Relaxed structures: Co2Ni3Si10

The amount of Al in Co2Ni3Si10 was varied, by putting it in place of one Si atom (site 3 of 3) in cells of 60, 30 and 15 atoms. In each cell the atoms and the lattice relaxed.

Co2Ni3Si10 (I4/mmm), relaxed in HSE06:
{"group": "I4/mmm", "cell": {"a": 3.759, "c": 26.733}, "sites": [["Co", "4e", 0, 0, 0.3998], ["Ni", "2a", 0, 0, 0], ["Ni", "4e", 0, 0, 0.2006], ["Si", "4d", 0, 0.5, 0.25], ["Si", "8g", 0, 0.5, 0.0507], ["Si", "8g", 0, 0.5, 0.1486]]}

Al substituting for Si (site 3 of 3) in Co2Ni3Si10 (I4/mmm), 2.5% Al, relaxed in r2SCAN:
{"group": "C2", "cell": {"a": 10.702, "b": 10.687, "c": 13.614, "beta": 101.5}, "sites": [["Al", "2b", 0, 0.1248, 0.5], ["Co", "4c", 0.049, 0.7495, 0.1984], ["Co", "4c", 0.0503, 0.2501, 0.2004], ["Co", "4c", 0.1999, 0.5005, 0.8013], ["Co", "4c", 0.2002, 0.9998, 0.8], ["Ni", "2a", 0, 0.0005, 0], ["Ni", "2a", 0, 0.4994, 0], ["Ni", "4c", 0.0998, 0.5004, 0.4008], ["Ni", "4c", 0.1023, 0.9971, 0.3983], ["Ni", "4c", 0.1495, 0.7496, 0.5992], ["Ni", "4c", 0.1535, 0.2529, 0.6017], ["Ni", "4c", 0.2493, 0.2501, 0.9995], ["Si", "2b", 0, 0.3744, 0.5], ["Si", "2b", 0, 0.6247, 0.5], ["Si", "2b", 0, 0.8762, 0.5], ["Si", "4c", 0.0505, 0.8741, 0.7032], ["Si", "4c", 0.0505, 0.1253, 0.7016], ["Si", "4c", 0.0508, 0.6254, 0.7034], ["Si", "4c", 0.0512, 0.3751, 0.7031], ["Si", "4c", 0.0992, 0.3752, 0.8985], ["Si", "4c", 0.0993, 0.1247, 0.8979], ["Si", "4c", 0.1002, 0.6246, 0.8997], ["Si", "4c", 0.1003, 0.8755, 0.8991], ["Si", "4c", 0.1501, 0.1258, 0.1012], ["Si", "4c", 0.1502, 0.8748, 0.1008], ["Si", "4c", 0.1503, 0.3744, 0.1015], ["Si", "4c", 0.1504, 0.6249, 0.101], ["Si", "4c", 0.1986, 0.8754, 0.295], ["Si", "4c", 0.1987, 0.625, 0.2967], ["Si", "4c", 0.1995, 0.3754, 0.2977], ["Si", "4c", 0.1997, 0.1242, 0.297], ["Si", "4c", 0.249, 0.1253, 0.4999], ["Si", "4c", 0.2499, 0.8747, 0.5]]}

Al substituting for Si (site 3 of 3) in Co2Ni3Si10 (I4/mmm), 2.5% Al, relaxed in PBEsol:
{"group": "C2", "cell": {"a": 10.702, "b": 10.688, "c": 13.624, "beta": 101.55}, "sites": [["Al", "2b", 0, 0.1248, 0.5], ["Co", "4c", 0.0489, 0.7495, 0.1983], ["Co", "4c", 0.0503, 0.2502, 0.2005], ["Co", "4c", 0.1999, 0.5006, 0.8013], ["Co", "4c", 0.2002, 0.9998, 0.8], ["Ni", "2a", 0, 0.0006, 0], ["Ni", "2a", 0, 0.4993, 0], ["Ni", "4c", 0.0998, 0.5004, 0.4007], ["Ni", "4c", 0.1023, 0.997, 0.3982], ["Ni", "4c", 0.1495, 0.7496, 0.5993], ["Ni", "4c", 0.1537, 0.253, 0.6018], ["Ni", "4c", 0.2492, 0.2501, 0.9994], ["Si", "2b", 0, 0.3744, 0.5], ["Si", "2b", 0, 0.6246, 0.5], ["Si", "2b", 0, 0.8763, 0.5], ["Si", "4c", 0.0505, 0.1254, 0.7015], ["Si", "4c", 0.0505, 0.874, 0.7032], ["Si", "4c", 0.0508, 0.6255, 0.7034], ["Si", "4c", 0.0512, 0.3751, 0.703], ["Si", "4c", 0.0991, 0.3753, 0.8985], ["Si", "4c", 0.0993, 0.1246, 0.8978], ["Si", "4c", 0.1002, 0.6245, 0.8998], ["Si", "4c", 0.1004, 0.8756, 0.8992], ["Si", "4c", 0.1501, 0.126, 0.1012], ["Si", "4c", 0.1502, 0.8747, 0.1008], ["Si", "4c", 0.1503, 0.3743, 0.1015], ["Si", "4c", 0.1504, 0.625, 0.101], ["Si", "4c", 0.1986, 0.8755, 0.2949], ["Si", "4c", 0.1986, 0.6249, 0.2968], ["Si", "4c", 0.1996, 0.3755, 0.2978], ["Si", "4c", 0.1997, 0.1242, 0.297], ["Si", "4c", 0.249, 0.1254, 0.4999], ["Si", "4c", 0.2499, 0.8746, 0.5001]]}

Al substituting for Si (site 3 of 3) in Co2Ni3Si10 (I4/mmm), 2.5% Al, relaxed in HSE06:
{"group": "C2", "cell": {"a": 10.684, "b": 10.665, "c": 13.575, "beta": 101.55}, "sites": [["Al", "2b", 0, 0.1248, 0.5], ["Co", "4c", 0.0489, 0.7495, 0.1983], ["Co", "4c", 0.0504, 0.2502, 0.2005], ["Co", "4c", 0.1999, 0.5006, 0.8013], ["Co", "4c", 0.2002, 0.9998, 0.8], ["Ni", "2a", 0, 0.0006, 0], ["Ni", "2a", 0, 0.4993, 0], ["Ni", "4c", 0.0998, 0.5005, 0.4008], ["Ni", "4c", 0.1023, 0.997, 0.3984], ["Ni", "4c", 0.1494, 0.7495, 0.5992], ["Ni", "4c", 0.1536, 0.253, 0.6016], ["Ni", "4c", 0.2492, 0.25, 0.9995], ["Si", "2b", 0, 0.3746, 0.5], ["Si", "2b", 0, 0.6246, 0.5], ["Si", "2b", 0, 0.8761, 0.5], ["Si", "4c", 0.0505, 0.8741, 0.7033], ["Si", "4c", 0.0506, 0.1254, 0.7018], ["Si", "4c", 0.0509, 0.6255, 0.7036], ["Si", "4c", 0.0512, 0.3751, 0.7032], ["Si", "4c", 0.0991, 0.3753, 0.8985], ["Si", "4c", 0.0992, 0.1246, 0.8978], ["Si", "4c", 0.1002, 0.6245, 0.8997], ["Si", "4c", 0.1003, 0.8756, 0.8992], ["Si", "4c", 0.1501, 0.1259, 0.1012], ["Si", "4c", 0.1502, 0.8748, 0.1008], ["Si", "4c", 0.1503, 0.3743, 0.1016], ["Si", "4c", 0.1504, 0.625, 0.101], ["Si", "4c", 0.1985, 0.8755, 0.2947], ["Si", "4c", 0.1986, 0.625, 0.2966], ["Si", "4c", 0.1995, 0.3755, 0.2977], ["Si", "4c", 0.1997, 0.1241, 0.2969], ["Si", "4c", 0.2491, 0.1254, 0.4999], ["Si", "4c", 0.2499, 0.8746, 0.5001]]}

Al substituting for Si (site 3 of 3) in Co2Ni3Si10 (I4/mmm), 5% Al, relaxed in r2SCAN:
{"group": "C222", "cell": {"a": 5.357, "b": 26.686, "c": 5.358}, "sites": [["Al", "2a", 0, 0, 0], ["Co", "8l", 0.2494, 0.1508, 0.2493], ["Ni", "4k", 0.25, 0.25, 0.7498], ["Ni", "8l", 0.2448, 0.4489, 0.7448], ["Si", "2b", 0, 0.5, 0], ["Si", "2c", 0, 0.5, 0.5], ["Si", "2d", 0, 0, 0.5], ["Si", "4g", 0, 0.1012, 0], ["Si", "4g", 0, 0.1994, 0], ["Si", "4g", 0, 0.3005, 0], ["Si", "4g", 0, 0.3982, 0], ["Si", "4h", 0, 0.1018, 0.5], ["Si", "4h", 0, 0.1995, 0.5], ["Si", "4h", 0, 0.3005, 0.5], ["Si", "4h", 0, 0.3977, 0.5]]}

Al substituting for Si (site 3 of 3) in Co2Ni3Si10 (I4/mmm), 5% Al, relaxed in PBEsol:
{"group": "C222", "cell": {"a": 5.356, "b": 26.673, "c": 5.359}, "sites": [["Al", "2a", 0, 0, 0], ["Co", "8l", 0.2494, 0.1508, 0.2493], ["Ni", "4k", 0.25, 0.25, 0.7498], ["Ni", "8l", 0.2447, 0.4489, 0.7447], ["Si", "2b", 0, 0.5, 0], ["Si", "2c", 0, 0.5, 0.5], ["Si", "2d", 0, 0, 0.5], ["Si", "4g", 0, 0.1012, 0], ["Si", "4g", 0, 0.1995, 0], ["Si", "4g", 0, 0.3004, 0], ["Si", "4g", 0, 0.3982, 0], ["Si", "4h", 0, 0.1018, 0.5], ["Si", "4h", 0, 0.1995, 0.5], ["Si", "4h", 0, 0.3005, 0.5], ["Si", "4h", 0, 0.3977, 0.5]]}

Al substituting for Si (site 3 of 3) in Co2Ni3Si10 (I4/mmm), 5% Al, relaxed in HSE06:
{"group": "C222", "cell": {"a": 5.352, "b": 26.555, "c": 5.354}, "sites": [["Al", "2a", 0, 0, 0], ["Co", "8l", 0.2494, 0.1508, 0.2493], ["Ni", "4k", 0.25, 0.25, 0.7498], ["Ni", "8l", 0.2449, 0.4489, 0.7449], ["Si", "2b", 0, 0.5, 0], ["Si", "2c", 0, 0.5, 0.5], ["Si", "2d", 0, 0, 0.5], ["Si", "4g", 0, 0.1013, 0], ["Si", "4g", 0, 0.1994, 0], ["Si", "4g", 0, 0.3005, 0], ["Si", "4g", 0, 0.3982, 0], ["Si", "4h", 0, 0.1018, 0.5], ["Si", "4h", 0, 0.1994, 0.5], ["Si", "4h", 0, 0.3005, 0.5], ["Si", "4h", 0, 0.3976, 0.5]]}

Al substituting for Si (site 3 of 3) in Co2Ni3Si10 (I4/mmm), 10% Al, relaxed in r2SCAN:
15
Lattice="0 -3.7847 0 -3.7847 0 0 1.8924 -1.8924 -13.4545" pbc="T T T"
Si -1.892 -3.785 -12.104
Si 0 -1.892 -12.1
Co 0 -3.785 -10.809
Si -1.892 -3.785 -9.483
Si 0 -1.892 -9.484
Ni -1.892 -1.892 -8.15
Si -1.892 -3.785 -6.727
Al 0 -1.892 -6.727
Ni 0 -3.785 -5.304
Si -1.892 -3.785 -3.971
Si 0 -1.892 -3.97
Co -1.892 -1.892 -2.646
Si -1.892 -3.785 -1.35
Si 0 -1.892 -1.355
Ni 0 0 0

Al substituting for Si (site 3 of 3) in Co2Ni3Si10 (I4/mmm), 10% Al, relaxed in PBEsol:
15
Lattice="0 -3.7844 0 -3.7844 0 0 1.8922 -1.8922 -13.4459" pbc="T T T"
Si -1.892 -3.784 -12.096
Si 0 -1.892 -12.092
Co 0 -3.784 -10.801
Si -1.892 -3.784 -9.477
Si 0 -1.892 -9.478
Ni -1.892 -1.892 -8.145
Si -1.892 -3.784 -6.723
Al 0 -1.892 -6.723
Ni 0 -3.784 -5.301
Si -1.892 -3.784 -3.969
Si 0 -1.892 -3.968
Co -1.892 -1.892 -2.645
Si 0 -1.892 -1.353
Si -1.892 -3.784 -1.349
Ni 0 0 0

Al substituting for Si (site 3 of 3) in Co2Ni3Si10 (I4/mmm), 10% Al, relaxed in HSE06:
15
Lattice="0 -3.7751 0 -3.7751 0 0 1.8875 -1.8875 -13.4373" pbc="T T T"
Si -1.888 -3.775 -12.088
Si 0 -1.888 -12.085
Co 0 -3.775 -10.798
Si -1.888 -3.775 -9.474
Si 0 -1.888 -9.482
Ni -1.888 -1.888 -8.141
Si -1.888 -3.775 -6.719
Al 0 -1.888 -6.719
Ni 0 -3.775 -5.296
Si -1.888 -3.775 -3.963
Si 0 -1.888 -3.955
Co -1.888 -1.888 -2.639
Si 0 -1.888 -1.352
Si -1.888 -3.775 -1.35
Ni 0 0 0
